Relaxed structures: MgGa5

In MgGa5, every Ga atom was replaced by Zn or Sn. Each began in the structure of MgGa5, and the atoms and the lattice relaxed within its symmetry.

MgGa5 (R32), relaxed in rev-vdW-DF2 (VASP):
{"group": "R32", "cell": {"a": 5.123, "c": 14.879}, "sites": [["Ga", "6c", 0, 0, 0.3372], ["Ga", "9e", 0, 0.6661, 0.5], ["Mg", "3a", 0, 0, 0]]}

MgGa5 (R32), relaxed in optPBE-vdW (VASP):
{"group": "R32", "cell": {"a": 5.197, "c": 15.051}, "sites": [["Ga", "6c", 0, 0, 0.3374], ["Ga", "9e", 0, 0.6652, 0.5], ["Mg", "3a", 0, 0, 0]]}

MgGa5 (R32), relaxed in HISS (our DFT code) (doubtful: the k-mesh, or the interpolation on it, may be too coarse):
{"group": "R32", "cell": {"a": 5.167, "c": 14.343}, "sites": [["Ga", "6c", 0, 0, 0.3413], ["Ga", "9e", 0, 0.6631, 0.5], ["Mg", "3a", 0, 0, 0]]}

MgGa5 (R32), relaxed in LDA (CP2K):
{"group": "R32", "cell": {"a": 5.023, "c": 14.688}, "sites": [["Ga", "6c", 0, 0, 0.3373], ["Ga", "9e", 0, 0.6682, 0.5], ["Mg", "3a", 0, 0, 0]]}

MgZn5 (R32), relaxed in PBEsol (our DFT code):
{"group": "R32", "cell": {"a": 4.681, "c": 14.239}, "sites": [["Mg", "3a", 0, 0, 0], ["Zn", "6c", 0, 0, 0.3371], ["Zn", "9e", 0, 0.6681, 0.5]]}

MgZn5 (R32), relaxed in rev-vdW-DF2 (VASP):
{"group": "R32", "cell": {"a": 4.712, "c": 14.723}, "sites": [["Mg", "3a", 0, 0, 0], ["Zn", "6c", 0, 0, 0.3385], ["Zn", "9e", 0, 0.6662, 0.5]]}

MgZn5 (R32), relaxed in optPBE-vdW (VASP):
{"group": "R32", "cell": {"a": 4.766, "c": 14.986}, "sites": [["Mg", "3a", 0, 0, 0], ["Zn", "6c", 0, 0, 0.3393], ["Zn", "9e", 0, 0.6653, 0.5]]}

MgZn5 (R32), relaxed in r2SCAN (our DFT code):
{"group": "R32", "cell": {"a": 4.68, "c": 14.431}, "sites": [["Mg", "3a", 0, 0, 0], ["Zn", "6c", 0, 0, 0.3377], ["Zn", "9e", 0, 0.6673, 0.5]]}

MgZn5 (R32), relaxed in HISS (our DFT code):
{"group": "R32", "cell": {"a": 4.734, "c": 14.617}, "sites": [["Mg", "3a", 0, 0, 0], ["Zn", "6c", 0, 0, 0.3371], ["Zn", "9e", 0, 0.6679, 0.5]]}

MgZn5 (R32), relaxed in LDA (CP2K):
{"group": "R32", "cell": {"a": 4.6, "c": 14.364}, "sites": [["Mg", "3a", 0, 0, 0], ["Zn", "6c", 0, 0, 0.3378], ["Zn", "9e", 0, 0.6684, 0.5]]}

MgSn5 (R32), relaxed in PBEsol (our DFT code):
{"group": "R32", "cell": {"a": 5.681, "c": 16.329}, "sites": [["Mg", "3a", 0, 0, 0], ["Sn", "6c", 0, 0, 0.3343], ["Sn", "9e", 0, 0.6624, 0.5]]}

MgSn5 (R32), relaxed in rev-vdW-DF2 (VASP):
{"group": "R32", "cell": {"a": 5.756, "c": 16.495}, "sites": [["Mg", "3a", 0, 0, 0], ["Sn", "6c", 0, 0, 0.336], ["Sn", "9e", 0, 0.6607, 0.5]]}

MgSn5 (R32), relaxed in optPBE-vdW (VASP):
{"group": "R32", "cell": {"a": 5.83, "c": 16.686}, "sites": [["Mg", "3a", 0, 0, 0], ["Sn", "6c", 0, 0, 0.3373], ["Sn", "9e", 0, 0.6595, 0.5]]}

MgSn5 (R32), relaxed in r2SCAN (our DFT code):
{"group": "R32", "cell": {"a": 5.708, "c": 16.536}, "sites": [["Mg", "3a", 0, 0, 0], ["Sn", "6c", 0, 0, 0.3335], ["Sn", "9e", 0, 0.6614, 0.5]]}

MgSn5 (R32), relaxed in HISS (our DFT code):
{"group": "R32", "cell": {"a": 5.677, "c": 16.657}, "sites": [["Mg", "3a", 0, 0, 0], ["Sn", "6c", 0, 0, 0.3316], ["Sn", "9e", 0, 0.6629, 0.5]]}

MgSn5 (R32), relaxed in HSE06 (our DFT code):
{"group": "R32", "cell": {"a": 5.696, "c": 16.681}, "sites": [["Mg", "3a", 0, 0, 0], ["Sn", "6c", 0, 0, 0.3325], ["Sn", "9e", 0, 0.6631, 0.5]]}

MgSn5 (R32), relaxed in LDA (CP2K):
{"group": "R32", "cell": {"a": 5.648, "c": 16.248}, "sites": [["Mg", "3a", 0, 0, 0], ["Sn", "6c", 0, 0, 0.3356], ["Sn", "9e", 0, 0.6619, 0.5]]}
